Relaxed structures: Zr2Fe2Cu

In Zr2Fe2Cu, a fraction x of the Zr atoms was replaced by Hf. Every composition used one cell of 10 atoms with 4 of these sites, and the atoms and the lattice relaxed.

Zr2Fe2Cu (C2/c), relaxed in r2SCAN+rVV10:
{"group": "C2/c", "cell": {"a": 8.797, "b": 4.924, "c": 7.348, "beta": 106.5}, "sites": [["Cu", "4e", 0, 0.3305, 0.75], ["Fe", "8f", 0.1454, 0.3494, 0.5029], ["Zr", "8f", 0.1455, 0.1584, 0.1461]]}

HfZr3Fe4Cu2 (P1), relaxed in PBEsol:
10
Lattice="4.3652 -2.4468 0.0021 4.3668 2.4499 -0.0042 -2.0502 -0.0098 6.9959" pbc="T T T"
Fe 5.62 -0.735 0.02
Zr 5.342 1.674 1.017
Cu 3.855 -0.837 1.755
Zr 2.367 1.676 2.488
Fe 2.082 -0.722 3.471
Fe 4.588 0.739 3.518
Hf 4.314 -1.682 4.531
Cu 2.83 0.829 5.245
Zr 1.348 -1.688 5.956
Fe 1.064 0.714 6.967

HfZr3Fe4Cu2 (P1), relaxed in r2SCAN+rVV10:
10
Lattice="4.3922 -2.4534 0.0004 4.3951 2.4587 -0.0075 -2.0672 -0.0125 7.0261" pbc="T T T"
Fe 5.666 -0.745 0.005
Zr 5.375 1.678 1.015
Cu 3.878 -0.84 1.761
Zr 2.38 1.679 2.502
Fe 2.083 -0.731 3.497
Fe 4.625 0.75 3.521
Hf 4.338 -1.686 4.544
Cu 2.847 0.833 5.266
Zr 1.353 -1.694 5.983
Fe 1.055 0.72 7.003

HfZrFe2Cu (Cc), relaxed in PBEsol:
{"group": "Cc", "cell": {"a": 8.725, "b": 4.889, "c": 7.269, "beta": 106.3}, "sites": [["Cu", "4a", 0.4994, 0.172, 0.2491], ["Fe", "4a", 0.145, 0.3548, 0.5034], ["Fe", "4a", 0.3565, 0.1529, 0.4982], ["Hf", "4a", 0.3537, 0.3423, 0.8532], ["Zr", "4a", 0.1454, 0.1563, 0.1462]]}

HfZrFe2Cu (Cc), relaxed in r2SCAN+rVV10:
{"group": "Cc", "cell": {"a": 8.78, "b": 4.901, "c": 7.298, "beta": 106.43}, "sites": [["Cu", "4a", 0.4993, 0.1725, 0.2489], ["Fe", "4a", 0.1458, 0.3538, 0.5021], ["Fe", "4a", 0.3559, 0.1549, 0.4997], ["Hf", "4a", 0.3537, 0.3417, 0.8537], ["Zr", "4a", 0.1453, 0.1565, 0.1457]]}

Hf3ZrFe4Cu2 (P1), relaxed in PBEsol:
10
Lattice="4.3588 -2.4394 0.0094 4.36 2.4418 0.0008 -2.0375 -0.0128 6.955" pbc="T T T"
Fe 5.606 -0.737 0.02
Hf 5.332 1.677 1.04
Cu 3.85 -0.847 1.751
Hf 2.368 1.679 2.456
Fe 2.089 -0.726 3.466
Fe 4.594 0.73 3.492
Hf 4.321 -1.681 4.49
Cu 2.835 0.837 5.221
Zr 1.348 -1.687 5.949
Fe 1.063 0.704 6.942

Hf3ZrFe4Cu2 (P1), relaxed in r2SCAN+rVV10:
10
Lattice="4.3843 -2.4427 0.0055 4.3865 2.4467 -0.0048 -2.0573 -0.0156 6.9761" pbc="T T T"
Fe 5.649 -0.746 0.006
Hf 5.364 1.679 1.035
Cu 3.871 -0.853 1.752
Hf 2.379 1.68 2.463
Fe 2.089 -0.734 3.482
Fe 4.626 0.739 3.484
Hf 4.342 -1.682 4.493
Cu 2.847 0.84 5.233
Zr 1.348 -1.69 5.967
Fe 1.053 0.709 6.97

Hf2Fe2Cu (C2/c), relaxed in PBEsol:
{"group": "C2/c", "cell": {"a": 8.714, "b": 4.874, "c": 7.226, "beta": 106.25}, "sites": [["Cu", "4e", 0, 0.3256, 0.75], ["Fe", "8f", 0.144, 0.351, 0.5013], ["Hf", "8f", 0.1462, 0.1558, 0.1464]]}

Hf2Fe2Cu (C2/c), relaxed in r2SCAN+rVV10:
{"group": "C2/c", "cell": {"a": 8.763, "b": 4.879, "c": 7.248, "beta": 106.46}, "sites": [["Cu", "4e", 0, 0.3244, 0.75], ["Fe", "8f", 0.1446, 0.3494, 0.4999], ["Hf", "8f", 0.1462, 0.156, 0.1459]]}
